Relaxed structures: ZrTiO4

A uniaxial stress strained ZrTiO4 along [001]. Positive strain is tensile. Indices refer to the conventional cell of the ordered crystal (Cmmm). On the tetragonal axes of the simpler crystal in which Ti and Zr aren't told apart, [001] is of the type <001>. The atoms and the rest of the lattice relaxed, so that the only stress is the imposed one.

ZrTiO4 (Cmmm), -1.5% uniaxial strain along [001], relaxed in PBE (VASP):
{"group": "Cmmm", "cell": {"a": 6.75, "b": 6.805, "c": 3.086}, "sites": [["O", "4h", 0.2059, 0.5, 0.5], ["O", "4i", 0, 0.1862, 0], ["Ti", "2d", 0, 0, 0.5], ["Zr", "2b", 0, 0.5, 0]]}

ZrTiO4 (Cmmm), -0.75% uniaxial strain along [001], relaxed in PBE (VASP):
{"group": "Cmmm", "cell": {"a": 6.729, "b": 6.792, "c": 3.109}, "sites": [["O", "4h", 0.2055, 0.5, 0.5], ["O", "4i", 0, 0.1861, 0], ["Ti", "2d", 0, 0, 0.5], ["Zr", "2b", 0, 0.5, 0]]}

ZrTiO4 (Cmmm), +0.75% uniaxial strain along [001], relaxed in PBE (VASP):
{"group": "Cmmm", "cell": {"a": 6.687, "b": 6.766, "c": 3.156}, "sites": [["O", "4h", 0.205, 0.5, 0.5], ["O", "4i", 0, 0.1858, 0], ["Ti", "2d", 0, 0, 0.5], ["Zr", "2b", 0, 0.5, 0]]}

ZrTiO4 (Cmmm), +1.5% uniaxial strain along [001], relaxed in PBE (VASP):
{"group": "Cmmm", "cell": {"a": 6.666, "b": 6.753, "c": 3.18}, "sites": [["O", "4h", 0.2047, 0.5, 0.5], ["O", "4i", 0, 0.1857, 0], ["Ti", "2d", 0, 0, 0.5], ["Zr", "2b", 0, 0.5, 0]]}

ZrTiO4 (Cmmm), +1.5% uniaxial strain along [001], other dimensions held, relaxed in PBE (VASP):
{"group": "Cmmm", "cell": {"a": 6.708, "b": 6.779, "c": 3.18}, "sites": [["O", "4h", 0.2045, 0.5, 0.5], ["O", "4i", 0, 0.1855, 0], ["Ti", "2d", 0, 0, 0.5], ["Zr", "2b", 0, 0.5, 0]]}
